Relaxed structures: MgZnO2

In MgZnO2, every Zn atom was replaced by Cu or Sn. Each began in the structure of MgZnO2, and the atoms and the lattice relaxed within its symmetry.

MgCuO2 (P-6m2), unstable to distortion according to a learned potential, relaxed in PBE (VASP):
{"group": "P-6m2", "cell": {"a": 3.52, "c": 4.177}, "sites": [["Cu", "1d", "1/3", "2/3", 0.5], ["Mg", "1a", 0, 0, 0], ["O", "1b", 0, 0, 0.5], ["O", "1c", "1/3", "2/3", 0]]}

MgSnO2 (P-6m2), unstable to distortion according to a learned potential, relaxed in PBE (VASP):
{"group": "P-6m2", "cell": {"a": 3.918, "c": 4.805}, "sites": [["Mg", "1a", 0, 0, 0], ["O", "1b", 0, 0, 0.5], ["O", "1c", "1/3", "2/3", 0], ["Sn", "1d", "1/3", "2/3", 0.5]]}

MgSnO2 (P-6m2), held on the lattice of MgZnO2, relaxed in PBE (VASP):
{"group": "P-6m2", "cell": {"a": 3.51, "c": 4.347}, "sites": [["Mg", "1a", 0, 0, 0], ["O", "1b", 0, 0, 0.5], ["O", "1c", "1/3", "2/3", 0], ["Sn", "1d", "1/3", "2/3", 0.5]]}
